Cr2Fe3Co2 (Cm)

This crystal was modelled from Mn2Fe3Co2 (Cm; itself made from Fe by substitution) by replacing Mn by Cr.

PBEsol: plane-wave DFT, gave the structure
MACE-MPA-0: machine-learned potential, relaxed for itself

Computing times, on virtual CPUs of a shared AMD EPYC server
Method | k-points | One run
PBEsol | 15×9×9 | 4.3 min on 2 CPUs
r2SCAN | 15×9×9 | 2.6 min on 4 CPUs
MACE-MPA-0 | n/a | under 1 s on 1 CPU
PBEsol+DMFT (w2dynamics) | 14×10×10 | not given
One run is the wall time to compute the 7-atom cell from scratch, at fixed geometry with those k-points, plus any analysis of its bands, orbitals and charges, which differs between methods. DMFT's k-points and times are for primitive cells, which can have fewer atoms, and one run covers its bands and all the iterations of its loop.

The density of states is a broadened average over interpolated bands, and can be 20% or more from the value at the Fermi level itself. The spins were started parallel, and another order may lie lower.

data_Cr2Fe3Co2
_symmetry_space_group_name_H-M 'Cm'
_symmetry_Int_Tables_number 8
_cell_length_a 16.436
_cell_length_b 3.81
_cell_length_c 2.407
_cell_angle_alpha 90
_cell_angle_beta 95.06
_cell_angle_gamma 90
loop_
_atom_site_label
_atom_site_fract_x
_atom_site_fract_y
_atom_site_fract_z
Cr1 0.8582 0 0.2413
Cr2 0.5703 0 0.4065
Fe1 0.0005 0 0.0175
Fe2 0.4293 0 0.6311
Fe3 0.1424 0 0.7717
Co1 0.7142 0 0.1937
Co2 0.2851 0 0.7381

At 0 K, MACE-MPA-0 finds no imaginary vibration in a supercell of 56 atoms. In PBEsol it is unstable against its elements.

Formation energy (eV/atom): PBEsol gives 0.088, MACE-MPA-0 gives 0.092
Spin moment per atom (μB): PBEsol gives 1.05
Volume per atom (Å³): PBEsol gives 10.72, MACE-MPA-0 gives 11.46
Bulk modulus (GPa): MACE-MPA-0 gives 178
Density of states at E_F (states/eV per atom): PBEsol gives 1.13

It has no band gap in PBEsol, and the states at the Fermi level are mainly Cr d, Co d and Fe d. The hybrid HSE06 in a DFT program has no result, as its electronic state failed the program's own checks. Dynamical mean-field theory (PBEsol+DMFT in w2dynamics; U = 7.3 eV and J = 0.88 eV on Co d; U = 4.5 eV and J = 0.7 eV on Cr d; U = 6.6 eV and J = 0.82 eV on Fe d) describes the paramagnet at 600 K. Such results depend on U and J. The paramagnet is a metal whose quasiparticles are damped, so its mass enhancement is rough. It has a mass enhancement of 2.7 and unscreened d moments of up to 1.3 μB.